Relaxed structures: NaTa3O8

In NaTa3O8, every Na atom was replaced by Li, K, Cu or Ag. Each began in the structure of NaTa3O8, and the atoms and the lattice relaxed within its symmetry.

CuTa3O8 (Pmmn), held on the lattice of NaTa3O8, relaxed in PBEsol (VASP):
{"group": "Pmmn", "origin": 2, "cell": {"a": 3.798, "b": 8.765, "c": 10.296}, "sites": [["Cu", "2b", 0.25, 0.75, 0.9575], ["O", "2b", 0.25, 0.75, 0.1512], ["O", "2b", 0.25, 0.75, 0.4206], ["O", "4e", 0.25, 0.0885, 0.1237], ["O", "4e", 0.25, 0.0901, 0.6979], ["O", "4e", 0.25, 0.0914, 0.406], ["Ta", "2a", 0.25, 0.25, 0.5226], ["Ta", "4e", 0.25, 0.5517, 0.2491]]}
